Computed properties of Na5BrI4 (I4/mmm)

The starting structure is a calculated one from the Alexandria database (agm003652345).

We optimised the atoms and lattice with plane-wave HSE06, keeping the symmetry. We then ran r2SCAN+SOC on the result. For comparison we relaxed it with r2SCAN and the machine-learned potential PET-MAD-S 1.6.

Computing times, on virtual CPUs of a shared AMD EPYC server
Method | k-points | One run
HSE06 | 5×5×5 | 41 s on 6 CPUs
r2SCAN | 5×5×5 | 54 s on 1 CPU
r2SCAN+SOC | 5×5×5 | 40 s on 2 CPUs
HISS+SOC | 3×3×3 | 1.8 min on 6 CPUs
PET-MAD-S 1.6 | n/a | under 1 s on 1 CPU
One run is the wall time to compute the 10-atom cell from scratch, at fixed geometry with those k-points, plus any analysis of its bands, orbitals and charges, which differs between methods.

The formation energy's elemental references include the Br2 molecule and the I2 molecule.

{"space_group": "I4/mmm (No. 139)", "abc_angstrom": [4.534, 4.534, 31.939], "angles": [90, 90, 90], "sites": [["Na", "2a", 0, 0, 0], ["Na", "4e", 0, 0, 0.2], ["Na", "4e", 0, 0, 0.406], ["Br", "2b", 0, 0, 0.5], ["I", "4e", 0, 0, 0.0978], ["I", "4e", 0, 0, 0.3017]]}

Band gap (eV): HSE06 gives 4.65, r2SCAN gives 4.41, r2SCAN+SOC gives 4.05
Formation energy (eV/atom): HSE06 gives −1.521, r2SCAN gives −1.650, PET-MAD-S 1.6 gives −1.658
Volume per atom (Å³): HSE06 gives 32.83, r2SCAN gives 32.37, PET-MAD-S 1.6 gives 31.88
Bulk modulus (GPa): PET-MAD-S 1.6 gives 19
Harmonic-mean electron mass (m_e): r2SCAN gives 0.301, r2SCAN+SOC gives 0.302
Harmonic-mean hole mass (m_e): r2SCAN gives 1.03, r2SCAN+SOC gives 1.00
Shear modulus (GPa): PET-MAD-S 1.6 gives 12
Debye temperature from elasticity (K): PET-MAD-S 1.6 gives 189

In HSE06 the gap is direct.

At 0 K, PBEsol in a DFT program finds no imaginary vibration at the zone centre.